Relaxed structures: MgZnF4

In MgZnF4, one Zn atom in 4 was replaced by Li, Ga or In. All runs used one cell of 24 atoms, in which the atoms and the lattice relaxed.

Li substituting for Zn in MgZnF4 (Cmmm), 1 in 4, spin-polarized, relaxed in PBE (VASP):
{"group": "Immm", "cell": {"a": 6.691, "b": 6.71, "c": 12.36}, "sites": [["F", "4e", 0.1921, 0.5, 0.5], ["F", "4f", 0.1934, 0.5, 0], ["F", "8l", 0, 0.1944, 0.3722], ["F", "8l", 0, 0.2021, 0.1266], ["F", "8m", 0.1921, 0.5, 0.2518], ["Li", "2a", 0, 0, 0], ["Mg", "4j", 0, 0.5, 0.1259], ["Mg", "4j", 0, 0.5, 0.3782], ["Zn", "2c", 0, 0, 0.5], ["Zn", "4i", 0, 0, 0.2426]]}

Ga substituting for Zn in MgZnF4 (Cmmm), 1 in 4, spin-polarized, relaxed in PBE (VASP):
{"group": "Immm", "cell": {"a": 6.748, "b": 6.774, "c": 12.631}, "sites": [["F", "4e", 0.1868, 0.5, 0.5], ["F", "4f", 0.1906, 0.5, 0], ["F", "8l", 0, 0.201, 0.3761], ["F", "8l", 0, 0.2038, 0.1297], ["F", "8m", 0.1917, 0.5, 0.25], ["Ga", "2a", 0, 0, 0], ["Mg", "4j", 0, 0.5, 0.1254], ["Mg", "4j", 0, 0.5, 0.3733], ["Zn", "2c", 0, 0, 0.5], ["Zn", "4i", 0, 0, 0.2528]]}
